Relaxed structures: CdBr2

In CdBr2, every Cd atom was replaced by Zn or Hg. Each began in the structure of CdBr2, and the atoms and the lattice relaxed within its symmetry.

CdBr2 (R-3m), relaxed in r2SCAN+D3(BJ) (VASP):
{"group": "R-3m", "cell": {"a": 3.992, "c": 18.867}, "sites": [["Br", "6c", 0, 0, 0.2503], ["Cd", "3a", 0, 0, 0]]}

CdBr2 (R-3m), relaxed in LDA (GPAW):
{"group": "R-3m", "cell": {"a": 3.911, "c": 18.311}, "sites": [["Br", "6c", 0, 0, 0.2491], ["Cd", "3a", 0, 0, 0]]}

CdBr2 (R-3m), relaxed in vdW-DF (SIESTA):
{"group": "R-3m", "cell": {"a": 4.09, "c": 19.279}, "sites": [["Br", "6c", 0, 0, 0.2502], ["Cd", "3a", 0, 0, 0]]}

ZnBr2 (R-3m), relaxed in r2SCAN+D3(BJ) (VASP) (doubtful):
{"group": "R-3m", "cell": {"a": 3.731, "c": 18.62}, "sites": [["Br", "6c", 0, 0, 0.2541], ["Zn", "3a", 0, 0, 0]]}

ZnBr2 (R-3m), relaxed in PBE+D3(BJ) (VASP):
{"group": "R-3m", "cell": {"a": 3.744, "c": 18.661}, "sites": [["Br", "6c", 0, 0, 0.2536], ["Zn", "3a", 0, 0, 0]]}

ZnBr2 (R-3m), relaxed in LDA (GPAW):
{"group": "R-3m", "cell": {"a": 3.664, "c": 18.192}, "sites": [["Br", "6c", 0, 0, 0.2533], ["Zn", "3a", 0, 0, 0]]}

ZnBr2 (R-3m), relaxed in vdW-DF (SIESTA):
{"group": "R-3m", "cell": {"a": 3.842, "c": 19.07}, "sites": [["Br", "6c", 0, 0, 0.2542], ["Zn", "3a", 0, 0, 0]]}

HgBr2 (R-3m), relaxed in r2SCAN+D3(BJ) (VASP):
{"group": "R-3m", "cell": {"a": 4.057, "c": 18.838}, "sites": [["Br", "6c", 0, 0, 0.2489], ["Hg", "3a", 0, 0, 0]]}

HgBr2 (R-3m), relaxed in PBE+D3(BJ) (VASP):
{"group": "R-3m", "cell": {"a": 4.075, "c": 18.771}, "sites": [["Br", "6c", 0, 0, 0.2482], ["Hg", "3a", 0, 0, 0]]}

HgBr2 (R-3m), relaxed in LDA (GPAW):
{"group": "R-3m", "cell": {"a": 3.993, "c": 18.135}, "sites": [["Br", "6c", 0, 0, 0.2472], ["Hg", "3a", 0, 0, 0]]}

HgBr2 (R-3m), relaxed in vdW-DF (SIESTA):
{"group": "R-3m", "cell": {"a": 4.132, "c": 19.012}, "sites": [["Br", "6c", 0, 0, 0.249], ["Hg", "3a", 0, 0, 0]]}

HgBr2 (R-3m), held on the lattice of CdBr2, relaxed in r2SCAN+D3(BJ) (VASP):
{"group": "R-3m", "cell": {"a": 3.992, "c": 18.867}, "sites": [["Br", "6c", 0, 0, 0.2474], ["Hg", "3a", 0, 0, 0]]}

HgBr2 (R-3m), held on the lattice of CdBr2, relaxed in PBE+D3(BJ) (VASP):
{"group": "R-3m", "cell": {"a": 4.001, "c": 18.86}, "sites": [["Br", "6c", 0, 0, 0.2467], ["Hg", "3a", 0, 0, 0]]}

HgBr2 (R-3m), held on the lattice of CdBr2, relaxed in LDA (GPAW):
{"group": "R-3m", "cell": {"a": 3.911, "c": 18.312}, "sites": [["Br", "6c", 0, 0, 0.2457], ["Hg", "3a", 0, 0, 0]]}

HgBr2 (R-3m), held on the lattice of CdBr2, relaxed in vdW-DF (SIESTA):
{"group": "R-3m", "cell": {"a": 4.09, "c": 19.276}, "sites": [["Br", "6c", 0, 0, 0.249], ["Hg", "3a", 0, 0, 0]]}
